Relaxed structures: TiMo4

In TiMo4, one Ti atom in 7 was replaced by Sc, Ag or Ta. All runs used one cell of 35 atoms, in which the atoms and the lattice relaxed.

TiMo4 (R-3m), relaxed in r2SCAN:
{"group": "R-3m", "cell": {"a": 4.442, "c": 13.703}, "sites": [["Mo", "6c", 0, 0, 0.2042], ["Mo", "6c", 0, 0, 0.4019], ["Ti", "3a", 0, 0, 0]]}

TiMo4 (R-3m), relaxed in PBEsol:
{"group": "R-3m", "cell": {"a": 4.413, "c": 13.583}, "sites": [["Mo", "6c", 0, 0, 0.2036], ["Mo", "6c", 0, 0, 0.4016], ["Ti", "3a", 0, 0, 0]]}

TiMo4 (R-3m), relaxed in HSE12s:
{"group": "R-3m", "cell": {"a": 4.409, "c": 13.661}, "sites": [["Mo", "6c", 0, 0, 0.2051], ["Mo", "6c", 0, 0, 0.4024], ["Ti", "3a", 0, 0, 0]]}

TiMo4 (R-3m), relaxed in HSE06:
{"group": "R-3m", "cell": {"a": 4.415, "c": 13.679}, "sites": [["Mo", "6c", 0, 0, 0.2048], ["Mo", "6c", 0, 0, 0.4023], ["Ti", "3a", 0, 0, 0]]}

Sc substituting for Ti in TiMo4 (R-3m), 1 in 7, relaxed in r2SCAN:
{"group": "R-3", "cell": {"a": 11.767, "c": 13.756}, "sites": [["Mo", "6c", 0, 0, 0.2064], ["Mo", "6c", 0, 0, 0.402], ["Mo", "18f", 0.0469, 0.8091, 0.4622], ["Mo", "18f", 0.0479, 0.8093, 0.871], ["Mo", "18f", 0.048, 0.8098, 0.2646], ["Mo", "18f", 0.0486, 0.8072, 0.0696], ["Sc", "3a", 0, 0, 0], ["Ti", "18f", 0.0472, 0.8093, 0.6666]]}

Sc substituting for Ti in TiMo4 (R-3m), 1 in 7, relaxed in PBEsol:
{"group": "R-3", "cell": {"a": 11.69, "c": 13.629}, "sites": [["Mo", "6c", 0, 0, 0.2057], ["Mo", "6c", 0, 0, 0.4017], ["Mo", "18f", 0.047, 0.8092, 0.4629], ["Mo", "18f", 0.0478, 0.8093, 0.8703], ["Mo", "18f", 0.0479, 0.8098, 0.265], ["Mo", "18f", 0.0486, 0.8073, 0.0693], ["Sc", "3a", 0, 0, 0], ["Ti", "18f", 0.0472, 0.8092, 0.6666]]}

Sc substituting for Ti in TiMo4 (R-3m), 1 in 7, relaxed in HSE12s:
{"group": "R-3", "cell": {"a": 11.679, "c": 13.72}, "sites": [["Mo", "6c", 0, 0, 0.2071], ["Mo", "6c", 0, 0, 0.4024], ["Mo", "18f", 0.0468, 0.809, 0.4613], ["Mo", "18f", 0.048, 0.8091, 0.8718], ["Mo", "18f", 0.048, 0.8099, 0.2641], ["Mo", "18f", 0.0487, 0.8069, 0.0701], ["Sc", "3a", 0, 0, 0], ["Ti", "18f", 0.0472, 0.8093, 0.6666]]}

Sc substituting for Ti in TiMo4 (R-3m), 1 in 7, relaxed in HSE06:
{"group": "R-3", "cell": {"a": 11.695, "c": 13.74}, "sites": [["Mo", "6c", 0, 0, 0.2068], ["Mo", "6c", 0, 0, 0.4023], ["Mo", "18f", 0.0468, 0.2378, 0.4616], ["Mo", "18f", 0.048, 0.2387, 0.8716], ["Mo", "18f", 0.048, 0.2381, 0.2642], ["Mo", "18f", 0.0487, 0.2417, 0.07], ["Sc", "3a", 0, 0, 0], ["Ti", "18f", 0.0472, 0.2379, 0.6666]]}

Ag substituting for Ti in TiMo4 (R-3m), 1 in 7, relaxed in r2SCAN:
{"group": "R-3", "cell": {"a": 11.761, "c": 13.716}, "sites": [["Ag", "3a", 0, 0, 0], ["Mo", "6c", 0, 0, 0.2063], ["Mo", "6c", 0, 0, 0.4026], ["Mo", "18f", 0.0471, 0.8097, 0.8717], ["Mo", "18f", 0.0472, 0.8091, 0.2647], ["Mo", "18f", 0.0476, 0.8062, 0.0696], ["Mo", "18f", 0.0492, 0.8111, 0.4632], ["Ti", "18f", 0.0485, 0.8098, 0.6676]]}

Ag substituting for Ti in TiMo4 (R-3m), 1 in 7, relaxed in PBEsol:
{"group": "R-3", "cell": {"a": 11.682, "c": 13.603}, "sites": [["Ag", "3a", 0, 0, 0], ["Mo", "6c", 0, 0, 0.206], ["Mo", "6c", 0, 0, 0.4025], ["Mo", "18f", 0.0471, 0.81, 0.8711], ["Mo", "18f", 0.0472, 0.809, 0.2651], ["Mo", "18f", 0.0477, 0.8059, 0.0696], ["Mo", "18f", 0.0493, 0.8111, 0.4637], ["Ti", "18f", 0.0485, 0.8098, 0.6675]]}

Ag substituting for Ti in TiMo4 (R-3m), 1 in 7, relaxed in HSE12s:
{"group": "R-3", "cell": {"a": 11.674, "c": 13.674}, "sites": [["Ag", "3a", 0, 0, 0], ["Mo", "6c", 0, 0, 0.2065], ["Mo", "6c", 0, 0, 0.4029], ["Mo", "18f", 0.0471, 0.8092, 0.8724], ["Mo", "18f", 0.0472, 0.8093, 0.264], ["Mo", "18f", 0.0474, 0.8062, 0.0698], ["Mo", "18f", 0.0492, 0.8111, 0.4626], ["Ti", "18f", 0.0487, 0.8098, 0.6678]]}

Ag substituting for Ti in TiMo4 (R-3m), 1 in 7, relaxed in HSE06:
{"group": "R-3", "cell": {"a": 11.689, "c": 13.696}, "sites": [["Ag", "3a", 0, 0, 0], ["Mo", "6c", 0, 0, 0.2064], ["Mo", "6c", 0, 0, 0.4028], ["Mo", "18f", 0.0471, 0.2378, 0.8723], ["Mo", "18f", 0.0472, 0.2379, 0.2641], ["Mo", "18f", 0.0476, 0.2415, 0.0697], ["Mo", "18f", 0.0491, 0.238, 0.4628], ["Ti", "18f", 0.0486, 0.2388, 0.6678]]}

Ta substituting for Ti in TiMo4 (R-3m), 1 in 7, relaxed in r2SCAN:
{"group": "R-3", "cell": {"a": 11.782, "c": 13.692}, "sites": [["Mo", "6c", 0, 0, 0.2047], ["Mo", "6c", 0, 0, 0.402], ["Mo", "18f", 0.0476, 0.8095, 0.265], ["Mo", "18f", 0.0477, 0.8091, 0.0687], ["Mo", "18f", 0.0478, 0.8087, 0.8705], ["Mo", "18f", 0.0479, 0.8099, 0.4626], ["Ta", "3a", 0, 0, 0], ["Ti", "18f", 0.0475, 0.8096, 0.6666]]}

Ta substituting for Ti in TiMo4 (R-3m), 1 in 7, relaxed in PBEsol:
{"group": "R-3", "cell": {"a": 11.704, "c": 13.58}, "sites": [["Mo", "6c", 0, 0, 0.2042], ["Mo", "6c", 0, 0, 0.4018], ["Mo", "18f", 0.0476, 0.2381, 0.2652], ["Mo", "18f", 0.0478, 0.2389, 0.0685], ["Mo", "18f", 0.0478, 0.2391, 0.8698], ["Mo", "18f", 0.0479, 0.238, 0.4632], ["Ta", "3a", 0, 0, 0], ["Ti", "18f", 0.0475, 0.2379, 0.6666]]}

Ta substituting for Ti in TiMo4 (R-3m), 1 in 7, relaxed in HSE12s:
{"group": "R-3", "cell": {"a": 11.697, "c": 13.641}, "sites": [["Mo", "6c", 0, 0, 0.2055], ["Mo", "6c", 0, 0, 0.4023], ["Mo", "18f", 0.0476, 0.2381, 0.2646], ["Mo", "18f", 0.0478, 0.2387, 0.069], ["Mo", "18f", 0.0478, 0.238, 0.4618], ["Mo", "18f", 0.0479, 0.2393, 0.8712], ["Ta", "3a", 0, 0, 0], ["Ti", "18f", 0.0475, 0.2379, 0.6666]]}

Ta substituting for Ti in TiMo4 (R-3m), 1 in 7, relaxed in HSE06:
{"group": "R-3", "cell": {"a": 11.717, "c": 13.654}, "sites": [["Mo", "6c", 0, 0, 0.2053], ["Mo", "6c", 0, 0, 0.4022], ["Mo", "18f", 0.0476, 0.8095, 0.2647], ["Mo", "18f", 0.0478, 0.8091, 0.0689], ["Mo", "18f", 0.0478, 0.8086, 0.871], ["Mo", "18f", 0.0478, 0.8099, 0.462], ["Ta", "3a", 0, 0, 0], ["Ti", "18f", 0.0475, 0.8096, 0.6666]]}
